Relaxed structures: TaPd6Zn

In TaPd6Zn, every Ta atom was replaced by Nb or W. Each began in the structure of TaPd6Zn, and the atoms and the lattice relaxed within its symmetry.

TaPd6Zn (P4/mmm), relaxed in MS-B86bl (VASP):
{"group": "P4/mmm", "cell": {"a": 3.913, "c": 7.701}, "sites": [["Pd", "1c", 0.5, 0.5, 0], ["Pd", "1d", 0.5, 0.5, 0.5], ["Pd", "4i", 0, 0.5, 0.2472], ["Ta", "1a", 0, 0, 0], ["Zn", "1b", 0, 0, 0.5]]}

WPd6Zn (P4/mmm), relaxed in MS-B86bl (VASP):
{"group": "P4/mmm", "cell": {"a": 3.879, "c": 7.746}, "sites": [["Pd", "1c", 0.5, 0.5, 0], ["Pd", "1d", 0.5, 0.5, 0.5], ["Pd", "4i", 0, 0.5, 0.2431], ["W", "1a", 0, 0, 0], ["Zn", "1b", 0, 0, 0.5]]}
